Relaxed structures from a DFT study of Ce on C's site in C (Fd-3m)

They can include metastable forms and reference structures, such as a clean host or a free molecule. Learned potentials proposed many of the starting structures, and made any amorphous part.

A periodic cell (C127Ce, charge -1, net moment 1 μB), relaxed in HSE06:
128
Lattice="7.1195 -7.1195 0 7.1195 0 7.1195 0 -7.1195 7.1195" pbc="T T T"
C 4.859 -3.967 1.328
C 3.151 -2.259 1.326
C 6.399 -5.493 1.62
C 1.616 -0.705 1.591
C 3.988 -4.889 2.229
C 2.23 -3.128 2.227
C 7.61 -8.501 2.27
C 5.731 -6.632 2.277
C 6.687 -7.552 3.117
C 4.859 -5.789 3.15
C 8.449 -5.791 3.118
C 3.113 -4.007 3.11
C 1.331 -2.257 3.144
C 4.898 -2.222 3.11
C 3.151 -0.438 3.146
C 6.681 -3.967 3.151
C 7.567 -10.234 4.002
C 5.788 -8.451 4.001
C 9.349 -8.459 4.016
C 4.004 -6.671 4.002
C 7.565 -6.672 4.01
C 2.229 -4.891 3.99
C 5.778 -4.888 4.018
C 4.003 -3.115 4.002
C 6.678 -9.344 4.892
C 4.898 -7.563 4.892
C 8.457 -7.565 4.897
C 3.15 -5.792 4.859
C 6.675 -5.783 4.898
C 10.235 -5.785 4.893
C 1.33 -3.974 4.861
C 4.898 -4.008 4.895
C 8.456 -4.006 4.893
C 6.68 -2.263 4.854
C 3.113 -2.223 4.895
C 4.858 -0.44 4.854
C 7.609 -11.968 5.736
C 2.277 -6.637 5.734
C 5.788 -10.235 5.785
C 9.349 -10.222 5.778
C 4.007 -8.453 5.784
C 7.565 -8.453 5.784
C 11.108 -8.461 5.776
C 5.787 -6.675 5.784
C 9.342 -6.674 5.784
C 4.018 -4.89 5.778
C 7.565 -4.896 5.784
C 5.778 -3.131 5.776
C 1.609 -5.529 6.418
C 6.399 -0.734 6.381
C 6.685 -11.12 6.683
C 4.897 -9.345 6.673
C 8.457 -9.34 6.672
C 3.125 -7.559 6.678
C 6.677 -7.565 6.672
C 10.23 -7.566 6.67
C 4.901 -5.784 6.671
C 8.456 -5.785 6.672
C 12.008 -5.794 6.681
C 3.15 -3.972 6.679
C 6.675 -4.01 6.67
C 10.235 -4.005 6.673
C 4.859 -2.262 6.676
C 8.449 -2.231 6.678
C 9.396 -11.966 7.526
C 12.85 -8.509 7.52
Ce 7.504 -13.806 7.575
C 5.728 -11.96 7.603
C 4.003 -10.235 7.566
C 7.564 -10.228 7.564
C 11.123 -10.234 7.558
C 2.277 -8.505 7.597
C 5.786 -8.453 7.562
C 9.342 -8.453 7.562
C 4.012 -6.675 7.562
C 7.565 -6.675 7.562
C 11.116 -6.674 7.562
C 5.787 -4.896 7.562
C 9.342 -4.896 7.562
C 7.565 -3.123 7.56
C 8.449 -11.12 8.446
C 12.011 -7.553 8.441
C 3.125 -5.79 8.447
C 6.687 -2.23 8.44
C 6.675 -9.34 8.454
C 10.236 -9.344 8.45
C 4.902 -7.566 8.453
C 8.456 -7.565 8.452
C 6.677 -5.785 8.452
C 10.23 -5.783 8.454
C 4.898 -4.004 8.45
C 8.457 -4.01 8.453
C 11.126 -12.015 9.34
C 5.778 -10.219 9.348
C 9.343 -10.234 9.34
C 12.908 -10.233 9.338
C 4.018 -8.459 9.347
C 7.565 -8.453 9.341
C 11.125 -8.451 9.338
C 5.786 -6.675 9.341
C 9.342 -6.675 9.341
C 7.565 -4.896 9.341
C 9.397 -13.83 9.393
C 7.53 -11.96 9.399
C 10.235 -11.125 10.231
C 8.455 -9.344 10.231
C 12.02 -9.341 10.228
C 6.675 -7.567 10.227
C 10.236 -7.563 10.232
C 4.897 -5.786 10.232
C 8.457 -5.784 10.227
C 6.678 -4.005 10.232
C 11.123 -13.797 11.122
C 9.343 -12.015 11.124
C 12.907 -12.017 11.123
C 7.56 -10.234 11.122
C 11.126 -10.234 11.121
C 5.778 -8.461 11.106
C 9.342 -8.453 11.122
C 7.564 -6.677 11.116
C 12.019 -11.127 12.015
C 10.235 -9.343 12.013
C 8.449 -7.558 12.008
C 6.685 -5.796 12.007
C 12.847 -13.835 12.846
C 7.53 -8.512 12.847
C 11.123 -12.016 12.904
C 9.343 -10.237 12.902

A periodic cell (C127Ce, charge -2, net moment 2 μB), relaxed in HSE06:
128
Lattice="7.1195 -7.1195 0 7.1195 0 7.1195 0 -7.1195 7.1195" pbc="T T T"
C 4.858 -3.968 1.332
C 3.151 -2.258 1.328
C 6.399 -5.499 1.628
C 1.604 -0.701 1.593
C 3.989 -4.888 2.228
C 2.23 -3.127 2.227
C 7.604 -8.503 2.268
C 5.726 -6.64 2.274
C 6.684 -7.555 3.117
C 4.86 -5.792 3.149
C 8.45 -5.791 3.12
C 3.112 -4.007 3.111
C 6.683 -3.967 3.15
C 1.328 -2.256 3.144
C 4.898 -2.221 3.111
C 3.15 -0.436 3.146
C 7.569 -10.234 4.002
C 5.786 -8.453 4.001
C 9.348 -8.457 4.015
C 4.006 -6.672 4.002
C 7.565 -6.673 4.006
C 2.229 -4.891 3.989
C 5.779 -4.89 4.016
C 4.004 -3.115 4.002
C 6.677 -9.345 4.891
C 4.898 -7.564 4.891
C 8.457 -7.565 4.895
C 3.152 -5.794 4.858
C 6.675 -5.783 4.896
C 10.237 -5.786 4.893
C 1.329 -3.973 4.859
C 4.899 -4.008 4.894
C 8.455 -4.006 4.893
C 6.683 -2.263 4.855
C 3.113 -2.222 4.893
C 4.86 -0.44 4.856
C 7.605 -11.963 5.735
C 2.279 -6.641 5.732
C 5.786 -10.235 5.787
C 9.35 -10.222 5.778
C 4.008 -8.456 5.785
C 7.565 -8.453 5.784
C 11.108 -8.462 5.777
C 5.785 -6.674 5.784
C 9.342 -6.675 5.785
C 4.019 -4.89 5.777
C 7.564 -4.896 5.784
C 5.779 -3.131 5.776
C 1.614 -5.523 6.407
C 6.398 -0.736 6.383
C 6.687 -11.122 6.684
C 4.897 -9.346 6.674
C 8.455 -9.34 6.67
C 3.124 -7.558 6.679
C 6.676 -7.564 6.672
C 10.23 -7.566 6.67
C 4.901 -5.785 6.671
C 8.456 -5.785 6.672
C 12.012 -5.797 6.685
C 3.152 -3.971 6.677
C 6.676 -4.01 6.67
C 10.237 -4.005 6.674
C 4.858 -2.263 6.675
C 8.448 -2.23 6.679
C 9.395 -11.966 7.525
C 12.849 -8.507 7.522
Ce 7.516 -13.783 7.551
C 5.732 -11.963 7.606
C 4.004 -10.235 7.568
C 7.565 -10.228 7.564
C 11.123 -10.235 7.557
C 2.273 -8.501 7.601
C 5.786 -8.452 7.563
C 9.341 -8.452 7.562
C 4.011 -6.674 7.562
C 7.563 -6.675 7.562
C 11.116 -6.676 7.563
C 5.786 -4.897 7.562
C 9.341 -4.897 7.562
C 7.564 -3.121 7.561
C 8.448 -11.119 8.446
C 12.01 -7.556 8.442
C 3.123 -5.792 8.446
C 6.686 -2.229 8.442
C 6.676 -9.34 8.455
C 10.236 -9.345 8.451
C 4.901 -7.565 8.454
C 8.455 -7.564 8.452
C 6.676 -5.785 8.452
C 10.23 -5.784 8.454
C 4.896 -4.004 8.452
C 8.456 -4.009 8.454
C 11.127 -12.014 9.34
C 5.778 -10.219 9.349
C 9.345 -10.233 9.339
C 12.905 -10.235 9.337
C 4.016 -8.459 9.346
C 7.565 -8.454 9.34
C 11.121 -8.456 9.338
C 5.786 -6.675 9.34
C 9.342 -6.676 9.339
C 7.565 -4.895 9.34
C 9.395 -13.829 9.39
C 7.534 -11.956 9.395
C 10.237 -11.125 10.231
C 8.457 -9.344 10.232
C 12.018 -9.344 10.23
C 6.675 -7.567 10.229
C 10.236 -7.565 10.232
C 4.898 -5.786 10.234
C 8.458 -5.784 10.228
C 6.677 -4.004 10.233
C 11.125 -13.799 11.122
C 9.344 -12.015 11.123
C 12.906 -12.017 11.123
C 7.561 -10.235 11.122
C 11.126 -10.235 11.123
C 5.779 -8.46 11.108
C 9.344 -8.454 11.121
C 7.566 -6.677 11.117
C 12.019 -11.127 12.015
C 10.237 -9.344 12.014
C 8.45 -7.559 12.004
C 6.686 -5.796 12.007
C 7.533 -8.512 12.848
C 12.848 -13.833 12.85
C 11.124 -12.016 12.907
C 9.345 -10.236 12.905

A periodic cell (C127Ce, charge -4, net moment 2 μB), relaxed in HSE06:
128
Lattice="7.1195 -7.1195 0 7.1195 0 7.1195 0 -7.1195 7.1195" pbc="T T T"
C 4.861 -3.969 1.326
C 3.15 -2.262 1.322
C 6.407 -5.518 1.604
C 1.614 -0.721 1.613
C 3.989 -4.893 2.228
C 2.227 -3.128 2.229
C 7.603 -8.512 2.281
C 5.732 -6.637 2.272
C 6.69 -7.554 3.116
C 4.858 -5.793 3.15
C 8.448 -5.794 3.115
C 3.116 -4.005 3.111
C 6.687 -3.971 3.149
C 1.332 -2.263 3.148
C 4.897 -2.224 3.109
C 3.152 -0.434 3.154
C 7.568 -10.235 4.002
C 5.783 -8.454 4.005
C 9.348 -8.459 4.019
C 4.001 -6.669 4.001
C 7.565 -6.676 4.006
C 2.229 -4.891 3.986
C 5.777 -4.89 4.018
C 3.998 -3.115 4.003
C 6.677 -9.348 4.89
C 4.893 -7.565 4.891
C 8.46 -7.566 4.898
C 3.152 -5.796 4.851
C 6.675 -5.783 4.897
C 10.237 -5.784 4.894
C 1.332 -3.967 4.857
C 4.897 -4.006 4.895
C 8.458 -4.006 4.892
C 6.686 -2.259 4.856
C 3.115 -2.225 4.894
C 4.858 -0.437 4.855
C 7.603 -11.958 5.724
C 2.273 -6.64 5.724
C 5.784 -10.234 5.784
C 9.347 -10.222 5.776
C 4.004 -8.457 5.78
C 7.565 -8.451 5.786
C 11.108 -8.457 5.776
C 5.782 -6.675 5.783
C 9.341 -6.678 5.784
C 4.014 -4.888 5.775
C 7.564 -4.896 5.784
C 5.776 -3.13 5.777
C 1.614 -5.509 6.392
C 6.407 -0.712 6.401
C 6.689 -11.125 6.682
C 4.893 -9.346 6.671
C 8.46 -9.339 6.671
C 3.112 -7.554 6.682
C 6.676 -7.567 6.671
C 10.234 -7.567 6.67
C 4.895 -5.783 6.67
C 8.459 -5.783 6.673
C 12.017 -5.796 6.683
C 3.15 -3.968 6.683
C 6.675 -4.01 6.671
C 10.236 -4.009 6.671
C 4.861 -2.261 6.679
C 8.45 -2.225 6.68
C 9.39 -11.96 7.529
C 12.853 -8.501 7.524
Ce 7.592 -13.794 7.562
C 5.734 -11.968 7.6
C 4.001 -10.236 7.567
C 7.566 -10.233 7.562
C 11.121 -10.233 7.557
C 2.271 -8.509 7.595
C 5.783 -8.454 7.562
C 9.34 -8.451 7.561
C 3.999 -6.675 7.562
C 7.563 -6.675 7.562
C 11.118 -6.675 7.562
C 5.783 -4.895 7.562
C 9.34 -4.898 7.563
C 7.566 -3.117 7.562
C 8.45 -11.125 8.444
C 12.017 -7.554 8.441
C 3.112 -5.795 8.443
C 6.689 -2.225 8.442
C 6.675 -9.34 8.454
C 10.236 -9.341 8.453
C 4.895 -7.567 8.454
C 8.459 -7.567 8.451
C 6.676 -5.783 8.453
C 10.234 -5.783 8.454
C 4.893 -4.003 8.453
C 8.46 -4.01 8.453
C 11.124 -12.012 9.344
C 5.777 -10.22 9.347
C 9.341 -10.229 9.343
C 12.904 -10.235 9.341
C 4.013 -8.461 9.349
C 7.564 -8.453 9.34
C 11.118 -8.452 9.339
C 5.782 -6.674 9.341
C 9.341 -6.671 9.34
C 7.565 -4.899 9.338
C 9.392 -13.829 9.401
C 7.534 -11.968 9.392
C 10.235 -11.125 10.233
C 8.458 -9.343 10.233
C 12.015 -9.344 10.231
C 6.675 -7.566 10.228
C 10.237 -7.565 10.23
C 4.893 -5.784 10.233
C 8.46 -5.783 10.227
C 6.677 -4.002 10.234
C 11.12 -13.8 11.124
C 9.341 -12.012 11.128
C 12.902 -12.015 11.12
C 7.56 -10.235 11.122
C 11.122 -10.235 11.122
C 5.777 -8.46 11.107
C 9.341 -8.458 11.116
C 7.565 -6.674 11.118
C 12.015 -11.125 12.012
C 10.235 -9.344 12.011
C 8.448 -7.556 12.009
C 6.69 -5.796 12.009
C 12.851 -13.832 12.852
C 11.118 -12.017 12.905
C 9.341 -10.24 12.901
C 7.534 -8.501 12.851

A periodic cell (C127Ce, charge -3, net moment 3 μB), relaxed in HSE06:
128
Lattice="7.1195 -7.1195 0 7.1195 0 7.1195 0 -7.1195 7.1195" pbc="T T T"
C 4.859 -3.968 1.328
C 3.151 -2.26 1.326
C 6.397 -5.502 1.615
C 1.617 -0.717 1.604
C 3.991 -4.89 2.227
C 2.232 -3.128 2.228
C 7.608 -8.51 2.271
C 5.729 -6.637 2.27
C 6.69 -7.554 3.112
C 4.861 -5.795 3.145
C 8.447 -5.798 3.109
C 3.114 -4.006 3.111
C 6.683 -3.966 3.148
C 1.332 -2.261 3.145
C 4.9 -2.223 3.11
C 3.153 -0.435 3.146
C 7.568 -10.235 4.003
C 5.786 -8.453 3.999
C 9.35 -8.46 4.016
C 4.004 -6.671 4
C 7.565 -6.673 4.004
C 2.231 -4.89 3.989
C 5.78 -4.888 4.015
C 4.004 -3.115 4.003
C 6.676 -9.345 4.89
C 4.896 -7.563 4.892
C 8.456 -7.563 4.896
C 3.153 -5.796 4.858
C 6.676 -5.784 4.893
C 10.236 -5.786 4.892
C 1.332 -3.969 4.86
C 4.9 -4.007 4.895
C 8.459 -4.003 4.892
C 6.683 -2.264 4.857
C 3.114 -2.224 4.894
C 4.861 -0.435 4.86
C 7.608 -11.959 5.734
C 2.276 -6.642 5.728
C 5.784 -10.236 5.785
C 9.351 -10.222 5.777
C 4.006 -8.45 5.785
C 7.565 -8.451 5.784
C 11.111 -8.46 5.777
C 5.783 -6.676 5.782
C 9.341 -6.677 5.782
C 4.016 -4.888 5.777
C 7.562 -4.896 5.783
C 5.777 -3.132 5.775
C 1.617 -5.514 6.401
C 6.398 -0.728 6.391
C 6.686 -11.121 6.681
C 4.895 -9.343 6.673
C 8.455 -9.338 6.672
C 3.123 -7.558 6.675
C 6.674 -7.566 6.671
C 10.23 -7.567 6.669
C 4.899 -5.784 6.67
C 8.455 -5.784 6.671
C 12.01 -5.794 6.682
C 3.151 -3.971 6.678
C 6.675 -4.011 6.669
C 10.236 -4.005 6.671
C 4.859 -2.263 6.677
C 8.447 -2.227 6.678
C 9.393 -11.961 7.528
C 12.851 -8.505 7.524
Ce 7.544 -13.794 7.561
C 5.731 -11.964 7.601
C 4.003 -10.235 7.565
C 7.564 -10.228 7.565
C 11.122 -10.234 7.559
C 2.274 -8.508 7.596
C 5.785 -8.453 7.562
C 9.341 -8.453 7.562
C 4.008 -6.675 7.562
C 7.563 -6.675 7.562
C 11.115 -6.675 7.562
C 5.785 -4.897 7.562
C 9.341 -4.897 7.562
C 7.564 -3.122 7.56
C 8.448 -11.122 8.446
C 12.01 -7.556 8.442
C 3.123 -5.791 8.449
C 6.686 -2.228 8.444
C 6.675 -9.339 8.456
C 10.236 -9.344 8.453
C 4.9 -7.565 8.455
C 8.455 -7.565 8.453
C 6.674 -5.784 8.454
C 10.23 -5.783 8.455
C 4.894 -4.006 8.451
C 8.455 -4.011 8.452
C 11.126 -12.019 9.339
C 5.778 -10.218 9.35
C 9.342 -10.229 9.344
C 12.904 -10.233 9.339
C 4.016 -8.461 9.348
C 7.562 -8.454 9.342
C 11.12 -8.455 9.339
C 5.784 -6.674 9.343
C 9.341 -6.673 9.342
C 7.565 -4.898 9.34
C 9.396 -13.827 9.396
C 7.532 -11.965 9.389
C 10.235 -11.121 10.233
C 8.458 -9.347 10.233
C 12.017 -9.344 10.229
C 6.675 -7.565 10.231
C 10.236 -7.563 10.233
C 4.896 -5.787 10.233
C 8.456 -5.786 10.229
C 6.676 -4.004 10.235
C 11.124 -13.798 11.125
C 9.343 -12.012 11.124
C 12.905 -12.016 11.125
C 7.559 -10.235 11.122
C 11.122 -10.235 11.122
C 5.78 -8.462 11.109
C 9.343 -8.457 11.12
C 7.566 -6.676 11.12
C 12.017 -11.125 12.015
C 10.235 -9.348 12.01
C 8.447 -7.552 12.015
C 6.69 -5.796 12.012
C 12.849 -13.832 12.855
C 11.12 -12.014 12.905
C 9.342 -10.24 12.9
C 7.532 -8.503 12.855

A periodic cell (C127Ce, charge +2), relaxed in DD-RSH-CAM:
128
Lattice="7.1195 -7.1195 0 7.1195 0 7.1195 0 -7.1195 7.1195" pbc="T T T"
C 3.145 -2.254 1.323
C 4.825 -3.933 1.355
C 1.559 -0.667 1.412
C 6.31 -5.413 1.702
C 7.588 -8.488 2.223
C 3.964 -4.874 2.244
C 2.226 -3.121 2.22
C 5.679 -6.618 2.328
C 6.68 -7.541 3.121
C 8.432 -5.79 3.12
C 3.099 -3.997 3.121
C 1.345 -2.24 3.128
C 4.888 -2.206 3.121
C 3.133 -0.452 3.129
C 4.825 -5.763 3.184
C 6.65 -3.935 3.182
C 7.565 -10.237 4
C 5.789 -8.459 3.995
C 9.345 -8.454 4.01
C 3.993 -6.677 4.013
C 7.56 -6.671 4.015
C 2.226 -4.898 3.996
C 5.762 -4.874 4.044
C 3.998 -3.108 4.01
C 6.683 -9.347 4.89
C 4.905 -7.568 4.886
C 8.456 -7.565 4.897
C 3.145 -5.795 4.864
C 6.671 -5.78 4.903
C 10.238 -5.792 4.89
C 1.345 -3.99 4.877
C 4.888 -3.996 4.911
C 8.459 -4.016 4.886
C 6.684 -2.255 4.862
C 3.114 -2.221 4.896
C 4.881 -0.45 4.877
C 7.588 -12.014 5.749
C 2.295 -6.706 5.71
C 5.789 -10.242 5.778
C 9.345 -10.227 5.783
C 4.027 -8.471 5.766
C 7.564 -8.455 5.783
C 11.118 -8.454 5.783
C 5.788 -6.678 5.782
C 9.344 -6.675 5.783
C 4.01 -4.897 5.782
C 7.567 -4.899 5.782
C 5.785 -3.121 5.782
C 6.6 -0.673 6.444
C 1.556 -5.707 6.453
C 8.478 -2.265 6.65
C 6.68 -11.116 6.695
C 4.905 -9.351 6.669
C 8.456 -9.34 6.672
C 3.154 -7.586 6.65
C 6.679 -7.566 6.671
C 10.232 -7.565 6.672
C 4.904 -5.788 6.669
C 8.457 -5.788 6.671
C 12.008 -5.788 6.697
C 3.133 -3.989 6.666
C 6.679 -4.013 6.669
C 10.242 -4.015 6.669
C 4.88 -2.24 6.668
C 9.378 -12.014 7.535
C 2.295 -8.527 7.53
C 12.903 -8.489 7.538
C 5.68 -11.909 7.618
C 3.994 -10.224 7.56
C 7.56 -10.222 7.566
C 11.127 -10.237 7.561
C 5.788 -8.455 7.559
C 9.344 -8.454 7.562
C 4.02 -6.687 7.55
C 7.567 -6.678 7.559
C 11.112 -6.671 7.566
C 5.79 -4.901 7.558
C 9.344 -4.899 7.559
C 7.576 -3.131 7.55
Ce 7.366 -13.607 7.753
C 8.433 -11.117 8.447
C 10.238 -9.347 8.445
C 4.904 -7.568 8.448
C 8.457 -7.566 8.449
C 12.008 -7.54 8.449
C 3.135 -5.801 8.435
C 6.68 -5.789 8.448
C 4.902 -4.011 8.445
C 8.459 -4.013 8.449
C 6.692 -2.244 8.436
C 6.671 -9.334 8.457
C 10.225 -5.78 8.457
C 9.378 -13.82 9.342
C 11.131 -12.021 9.335
C 9.347 -10.242 9.336
C 12.91 -10.242 9.335
C 4.01 -8.455 9.34
C 7.567 -8.455 9.338
C 11.131 -8.459 9.337
C 5.79 -6.679 9.336
C 9.344 -6.678 9.338
C 7.568 -4.901 9.336
C 7.51 -11.911 9.445
C 5.762 -10.193 9.363
C 10.24 -11.135 10.221
C 8.459 -9.351 10.221
C 12.025 -9.349 10.222
C 6.68 -7.568 10.224
C 10.242 -7.568 10.222
C 4.902 -5.792 10.225
C 8.459 -5.788 10.224
C 6.683 -4.011 10.226
C 11.127 -13.795 11.12
C 9.347 -12.021 11.114
C 12.91 -12.021 11.114
C 7.565 -10.225 11.131
C 11.133 -10.245 11.112
C 5.786 -8.454 11.116
C 9.36 -8.471 11.097
C 7.576 -6.687 11.105
C 12.025 -11.135 12.007
C 10.249 -9.359 11.998
C 8.479 -7.587 11.972
C 6.692 -5.8 11.992
C 7.599 -8.528 12.828
C 12.904 -13.818 12.867
C 11.131 -12.02 12.898
C 9.36 -10.26 12.885

A periodic cell (C127Ce, charge +1, net moment 1 μB), relaxed in DD-RSH-CAM:
128
Lattice="7.1195 -7.1195 0 7.1195 0 7.1195 0 -7.1195 7.1195" pbc="T T T"
C 4.84 -3.948 1.343
C 3.15 -2.258 1.322
C 1.584 -0.68 1.487
C 6.347 -5.451 1.666
C 7.599 -8.497 2.243
C 3.975 -4.882 2.237
C 2.229 -3.126 2.222
C 5.699 -6.625 2.309
C 6.685 -7.548 3.12
C 8.441 -5.794 3.119
C 3.107 -4.003 3.116
C 1.342 -2.25 3.134
C 4.895 -2.215 3.115
C 3.144 -0.449 3.135
C 4.84 -5.776 3.17
C 6.665 -3.951 3.168
C 7.569 -10.238 4
C 5.79 -8.458 3.997
C 9.349 -8.458 4.011
C 4 -6.676 4.008
C 7.564 -6.674 4.013
C 2.229 -4.897 3.993
C 5.771 -4.882 4.032
C 4.003 -3.113 4.006
C 6.684 -9.348 4.89
C 4.904 -7.568 4.888
C 8.459 -7.567 4.896
C 3.15 -5.797 4.861
C 6.675 -5.783 4.901
C 10.239 -5.792 4.89
C 1.342 -3.985 4.869
C 4.895 -4.004 4.903
C 8.459 -4.013 4.888
C 6.686 -2.261 4.858
C 3.116 -2.225 4.894
C 4.872 -0.449 4.865
C 7.6 -11.995 5.741
C 2.291 -6.681 5.72
C 5.79 -10.241 5.78
C 9.349 -10.227 5.78
C 4.022 -8.466 5.773
C 7.567 -8.456 5.782
C 11.115 -8.459 5.779
C 5.79 -6.679 5.782
C 9.345 -6.677 5.782
C 4.016 -4.897 5.779
C 7.568 -4.9 5.782
C 5.785 -3.128 5.779
C 1.582 -5.632 6.442
C 6.512 -0.698 6.421
C 6.685 -11.119 6.689
C 4.904 -9.35 6.67
C 8.459 -9.342 6.671
C 3.146 -7.577 6.661
C 6.68 -7.567 6.671
C 10.233 -7.568 6.67
C 4.906 -5.789 6.669
C 8.458 -5.789 6.671
C 12.009 -5.794 6.69
C 3.145 -3.983 6.67
C 6.68 -4.014 6.669
C 10.241 -4.013 6.67
C 4.872 -2.254 6.67
C 8.468 -2.252 6.661
C 9.393 -11.992 7.53
C 12.878 -8.504 7.529
C 5.699 -11.929 7.612
C 4 -10.23 7.562
C 7.565 -10.226 7.564
C 11.128 -10.238 7.559
C 2.291 -8.519 7.556
C 5.79 -8.456 7.559
C 9.345 -8.456 7.561
C 4.02 -6.684 7.554
C 7.568 -6.678 7.56
C 11.114 -6.675 7.563
C 5.791 -4.901 7.559
C 9.345 -4.9 7.559
C 7.573 -3.129 7.554
Ce 7.412 -13.674 7.682
C 8.442 -11.119 8.444
C 10.239 -9.348 8.446
C 4.906 -7.569 8.45
C 8.458 -7.567 8.45
C 12.009 -7.548 8.444
C 3.136 -5.798 8.44
C 6.681 -5.789 8.449
C 4.903 -4.011 8.447
C 8.46 -4.013 8.449
C 6.691 -2.241 8.438
C 6.675 -9.338 8.455
C 10.228 -5.783 8.455
C 11.132 -12.02 9.337
C 9.348 -10.241 9.337
C 12.911 -10.24 9.336
C 4.016 -8.459 9.342
C 7.568 -8.456 9.338
C 11.13 -8.458 9.338
C 5.791 -6.679 9.337
C 9.345 -6.679 9.338
C 7.569 -4.901 9.337
C 9.392 -13.827 9.364
C 7.518 -11.932 9.425
C 5.771 -10.206 9.356
C 10.24 -11.133 10.224
C 8.459 -9.35 10.225
C 12.025 -9.348 10.224
C 6.68 -7.569 10.224
C 10.241 -7.568 10.226
C 4.903 -5.791 10.228
C 8.46 -5.789 10.225
C 6.683 -4.011 10.227
C 11.127 -13.799 11.119
C 9.347 -12.02 11.117
C 12.911 -12.021 11.117
C 7.565 -10.231 11.126
C 11.132 -10.242 11.115
C 5.785 -8.459 11.11
C 9.354 -8.465 11.107
C 7.574 -6.684 11.109
C 12.025 -11.133 12.01
C 10.245 -9.354 12.004
C 8.468 -7.577 11.987
C 6.692 -5.801 11.998
C 7.572 -8.522 12.835
C 12.879 -13.829 12.854
C 11.13 -12.02 12.9
C 9.354 -10.251 12.892

A periodic cell (C127Ce), relaxed in DD-RSH-CAM:
128
Lattice="7.1195 -7.1195 0 7.1195 0 7.1195 0 -7.1195 7.1195" pbc="T T T"
C 4.858 -3.967 1.331
C 3.151 -2.258 1.329
C 6.418 -5.515 1.602
C 1.592 -0.683 1.569
C 3.988 -4.889 2.229
C 2.229 -3.128 2.226
C 7.606 -8.503 2.271
C 5.727 -6.634 2.281
C 6.686 -7.554 3.121
C 8.449 -5.792 3.122
C 3.113 -4.006 3.111
C 1.334 -2.257 3.145
C 4.897 -2.222 3.109
C 3.151 -0.441 3.146
C 4.858 -5.787 3.151
C 6.678 -3.967 3.151
C 7.568 -10.234 4.002
C 5.787 -8.453 4.002
C 9.348 -8.458 4.016
C 4.003 -6.671 4.003
C 7.565 -6.673 4.012
C 2.229 -4.891 3.989
C 5.778 -4.889 4.019
C 4.004 -3.115 4.002
C 6.679 -9.344 4.893
C 4.898 -7.563 4.893
C 8.457 -7.565 4.898
C 3.151 -5.789 4.859
C 6.675 -5.783 4.899
C 10.236 -5.787 4.893
C 1.334 -3.973 4.86
C 4.897 -4.008 4.895
C 8.455 -4.006 4.893
C 6.677 -2.264 4.854
C 3.113 -2.224 4.894
C 4.858 -0.444 4.854
C 7.606 -11.966 5.734
C 2.28 -6.641 5.731
C 5.787 -10.235 5.784
C 9.348 -10.221 5.778
C 4.008 -8.454 5.783
C 7.564 -8.453 5.785
C 11.107 -8.461 5.776
C 5.787 -6.675 5.784
C 9.342 -6.674 5.784
C 4.018 -4.891 5.778
C 7.565 -4.897 5.784
C 5.778 -3.131 5.776
C 1.592 -5.547 6.436
C 6.417 -0.716 6.402
C 6.686 -11.116 6.683
C 4.898 -9.344 6.674
C 8.457 -9.339 6.672
C 3.129 -7.559 6.678
C 6.677 -7.564 6.673
C 10.229 -7.566 6.671
C 4.903 -5.784 6.672
C 8.455 -5.785 6.673
C 12.007 -5.795 6.683
C 3.151 -3.972 6.676
C 6.675 -4.011 6.671
C 10.236 -4.006 6.674
C 4.858 -2.264 6.673
C 8.449 -2.234 6.679
C 9.399 -11.963 7.529
C 12.847 -8.513 7.522
Ce 7.51 -13.793 7.563
C 5.727 -11.956 7.602
C 4.003 -10.234 7.566
C 7.565 -10.225 7.564
C 11.123 -10.235 7.558
C 2.28 -8.506 7.595
C 5.787 -8.453 7.562
C 9.342 -8.453 7.563
C 4.015 -6.675 7.562
C 7.564 -6.675 7.562
C 11.114 -6.675 7.562
C 5.787 -4.897 7.562
C 9.342 -4.897 7.562
C 7.565 -3.124 7.561
C 8.449 -11.115 8.446
C 12.007 -7.554 8.442
C 3.129 -5.791 8.446
C 6.686 -2.234 8.442
C 6.675 -9.338 8.454
C 10.236 -9.344 8.45
C 4.903 -7.565 8.453
C 8.455 -7.564 8.452
C 6.677 -5.785 8.452
C 10.229 -5.783 8.454
C 4.898 -4.005 8.45
C 8.457 -4.011 8.453
C 11.127 -12.015 9.341
C 5.778 -10.218 9.348
C 9.344 -10.233 9.341
C 12.906 -10.234 9.34
C 4.018 -8.459 9.346
C 7.565 -8.453 9.34
C 11.124 -8.453 9.34
C 5.787 -6.675 9.34
C 9.342 -6.675 9.34
C 7.564 -4.897 9.34
C 9.399 -13.828 9.393
C 7.531 -11.956 9.401
C 10.235 -11.126 10.23
C 8.455 -9.344 10.231
C 12.019 -9.342 10.229
C 6.675 -7.566 10.226
C 10.236 -7.563 10.231
C 4.898 -5.786 10.232
C 8.457 -5.784 10.226
C 6.679 -4.006 10.231
C 11.123 -13.798 11.121
C 9.344 -12.015 11.123
C 12.906 -12.016 11.122
C 7.56 -10.235 11.122
C 11.125 -10.235 11.122
C 5.778 -8.461 11.105
C 9.344 -8.454 11.121
C 7.565 -6.676 11.112
C 12.019 -11.127 12.014
C 10.235 -9.343 12.013
C 8.449 -7.558 12.003
C 6.686 -5.796 12.003
C 12.846 -13.835 12.843
C 7.53 -8.514 12.843
C 11.124 -12.016 12.903
C 9.344 -10.236 12.902
